Computed properties of PbGe2Se3 (Immm)

PbGe2Se3 was modelled from SnGe2Te3 (Immm; itself made from GeTe by substitution) by replacing Sn by Pb, then replacing Te by Se.

Structure relaxed by r2SCAN in the program VASP. Also run on that structure: the hybrid r2SCANh (VASP). Relaxed separately: PBEsol (VASP) and the machine-learned potential MACE-MPA-0.

Computing times, on virtual CPUs of a shared Intel Xeon server
Method | k-points | One run
r2SCAN (VASP) | 6×6×6 | not given
r2SCAN (GPAW) | 6×6×6 | 2.6 min on 6 CPUs
PBEsol (VASP) | 6×6×6 | not given
MS2 (GPAW) | 6×6×6 | 10 min on 2 CPUs
r2SCANh (VASP) | 4×4×4 | not given
MACE-MPA-0 | n/a | under 1 s on 1 CPU
One run is the wall time to compute the 6-atom cell from scratch, at fixed geometry with those k-points, plus any analysis of its bands, orbitals and charges, which differs between methods.

A machine-learned potential finds that this structure, once disturbed, distorts and gains at least 33 meV per atom. Spin-orbit coupling is left out of the properties listed below, though the crystal holds Pb.

{"space_group": "Immm (No. 71)", "abc_angstrom": [4.086, 5.845, 12.414], "angles": [90, 90, 90], "sites": [["Ge", "4i", 0, 0, 0.3341], ["Pb", "2a", 0, 0, 0], ["Se", "2d", 0, 0.5, 0], ["Se", "4j", 0.5, 0, 0.1825]]}

Ge has 6 Se at 2.78 to 2.93 Å; Pb has 6 Se at 2.92 to 3.05 Å.

At 0 K, MACE-MPA-0 finds it unstable, with imaginary vibration at the zone centre (down to 90i cm⁻¹).

Method | Band gap (eV) | Formation energy (eV/atom) | Volume per atom (Å³)
r2SCAN | 0.14 | −0.281 | 24.71
r2SCANh | 0.51 | n/a | n/a
PBEsol | 0.00 | −0.303 | 23.86
MACE-MPA-0 | n/a | −0.304 | 25.20

The r2SCAN gap is so narrow that the bands may be crossed or inverted.